LaZnGa2 (Cmcm)

LaZnGa2 was modelled from SrZnGa2 (Cmcm) by replacing Sr by La.

How was it computed?
VASP relaxed the cell in PBEsol, with PBE PAW potentials (Zn, Ga_d, La), a 520 eV cutoff, Gaussian smearing of 0.1 eV. A copy was also relaxed with the machine-learned potential MACE-MPA-0.

Computing times, on virtual CPUs of a shared Intel Xeon server
Method | k-points | One run
PBEsol (VASP) | 8×8×5 | 1.7 min on 6 CPUs
MACE-MPA-0 | n/a | under 1 s on 1 CPU
One run is the wall time to compute the 8-atom cell from scratch, at fixed geometry with those k-points, plus any analysis of its bands, orbitals and charges, which differs between methods.

A machine-learned potential finds that this structure, once disturbed, distorts and gains at least 46 meV per atom. The density of states is a broadened average over interpolated bands, and can be 20% or more from the value at the Fermi level itself.

Where are the atoms?
The crystal is orthorhombic (Cmcm). Its primitive cell in POSCAR format:
LaZnGa2
1.0
2.2493 -5.306 0
2.2493 5.306 0
0 0 6.7658
Zn Ga La
2 4 2
Direct
0.1895 0.8105 0.25
0.8105 0.1895 0.75
0.6134 0.3866 0.0585
0.3866 0.6134 0.9415
0.3866 0.6134 0.5585
0.6134 0.3866 0.4415
0.8935 0.1065 0.25
0.1065 0.8935 0.75

What does the calculation predict?
Formation energy (eV/atom): PBEsol gives −0.511, MACE-MPA-0 gives −0.505
Volume per atom (Å³): PBEsol gives 20.19, MACE-MPA-0 gives 21.04
Density of states at E_F (states/eV per atom): PBEsol gives 0.40

It has no band gap in PBEsol, and the states at the Fermi level are mainly Ga p and La d.

What is known of its stability?
At 0 K, MACE-MPA-0 finds it unstable against strain.